Computed properties of ZrInSn2 (P4/mmm)

ZrInSn2 was derived from ZrInAl2 (P4/mmm) by replacing Al by Sn.

Our DFT code relaxed the cell in r2SCAN, with our DFT code's soft PAW datasets, plane waves to 500 eV, Gaussian smearing of 0.1 eV. A copy was also relaxed with the hybrid HSE06 (our DFT code).

Computing times, on virtual CPUs of a shared AMD EPYC server
Method | k-points | One run
r2SCAN (our DFT code) | 9×9×9 | 26 s on 1 CPU
r2SCAN-L (VASP) | 9×9×9 | not given
LAK (VASP) | 9×9×9 | not given
HSE06 (our DFT code) | 7×7×7 | 20 s on 4 CPUs
One run is the wall time to compute the 4-atom cell from scratch, at fixed geometry with those k-points, plus any analysis of its bands, orbitals and charges, which differs between methods.

A machine-learned potential finds that this structure, once disturbed, distorts and gains at least 84 meV per atom. The plasma energy is the unscreened one, from the bands' slopes on the Fermi surface, which was sampled on a fine grid of its own, and not on the k-mesh. It is not the plasmon's energy, which is shifted by transitions between bands. Among metals that have been measured, Drude fits to optical data mostly come within 10% of such values for simple and noble metals. They are up to about 40% lower for transition metals and their compounds, and lower still for strongly correlated ones. The mean over directions is a root mean square. The product ρλ of resistivity and mean free path follows from the Fermi surface alone, which was sampled on a fine grid of its own, and not on the k-mesh. It assumes one mean free path λ for all electrons, and gives neither ρ nor λ by itself. The smaller it is, the less resistivity a thin film's or wire's surfaces add. As a guide to real films it is rough: among metals that have been measured, fits to resistivity against thickness match it for some, and are larger for most, at times tenfold. The mean over directions is a harmonic one. HSE06 tends to make a metal's bands too wide and its moments too large, so a GGA is often nearer to measurement.

The crystal is tetragonal (P4/mmm). Its primitive cell in fractional coordinates:
a, b, c = 4.781, 4.781, 4.107 Å; α, β, γ = 90°, 90°, 90°
Sn 0 0.5 0.5
Sn 0.5 0 0.5
Zr 0 0 0
In 0.5 0.5 0

Formation energy (eV/atom): r2SCAN gives −0.116, HSE06 gives −0.123
Volume per atom (Å³): r2SCAN gives 23.47, HSE06 gives 23.31
Drude plasma energy (mean over directions), in eV: r2SCAN gives 6.48
Resistivity times mean free path, ρλ (mean over directions), in 10⁻¹⁶ Ω m²: r2SCAN gives 9.52

It has no band gap in r2SCAN, and the states at the Fermi level are mainly Zr d and Sn p. It has none in HSE06 either. LAK in the program VASP disagrees on the formation energy, giving 0.028 eV/atom.

At 0 K, PBEsol in our DFT code finds no imaginary vibration at the zone centre, though the machine-learned potential PET-OMAD-S finds almost no stiffness against one strain.